Tetragonal Pt3Ag2 from first principles

The starting structure is a calculated one from the Alexandria database (agm003193110).

How was it computed?
Our DFT code relaxed the cell in r2SCAN, with our DFT code's soft PAW datasets, plane waves to 500 eV, Gaussian smearing of 0.1 eV. That geometry also served for the hybrid HSE06 (our DFT code) and r2SCAN+D3(BJ)+SOC (our DFT code). A copy was also relaxed with PBEsol (our DFT code).

Computing times, on virtual CPUs of a shared AMD EPYC server
Method | k-points | One run
r2SCAN (our DFT code) | 13×13×13 | 83 s on 1 CPU
r2SCAN (VASP) | 13×13×13 | not given
PBEsol (our DFT code) | 13×13×13 | 53 s on 1 CPU
TASK (VASP) | 13×13×13 | not given
r2SCAN+D3(BJ)+SOC (our DFT code) | 13×13×13 | 72 s on 4 CPUs
HSE06 (our DFT code) | 12×12×12 | 32 s on 16 CPUs
HISS (our DFT code) | 12×12×12 | 34 s on 16 CPUs
One run is the wall time to compute the 5-atom cell from scratch, at fixed geometry with those k-points, plus any analysis of its bands, orbitals and charges, which differs between methods.

HSE06 tends to make a metal's bands too wide and its moments too large, so a GGA is often nearer to measurement. The density of states is a broadened average over interpolated bands, and can be 20% or more from the value at the Fermi level itself.

What does the calculation predict?
Property | Method and value
Formation energy (eV/atom) | r2SCAN gives 0.000, PBEsol gives 0.012
Volume per atom (Å³) | r2SCAN gives 15.96, PBEsol gives 15.58
Bulk modulus (GPa) | PBEsol gives 199
Density of states at E_F (states/eV per atom) | r2SCAN gives 1.05, HSE06 gives 0.77, PBEsol gives 1.11, r2SCAN+D3(BJ)+SOC gives 0.94
Shear modulus (GPa) | PBEsol gives 55
Debye temperature from elasticity (K) | PBEsol gives 242
Highest phonon at Γ (cm⁻¹) | PBEsol gives 183

It has no band gap in r2SCAN, and the states at the Fermi level are mainly Pt d. It has none in HSE06 or HISS either.

What is known of its stability?
At 0 K, PBEsol finds no imaginary vibration at the zone centre.

Where are the atoms?
data_Pt3Ag2
_symmetry_space_group_name_H-M 'I4/mmm'
_symmetry_Int_Tables_number 139
_cell_length_a 2.792
_cell_length_b 2.792
_cell_length_c 20.474
_cell_angle_alpha 90
_cell_angle_beta 90
_cell_angle_gamma 90
loop_
_atom_site_label
_atom_site_fract_x
_atom_site_fract_y
_atom_site_fract_z
Ag1 0 0 0.1976
Pt1 0 0 0
Pt2 0 0 0.4041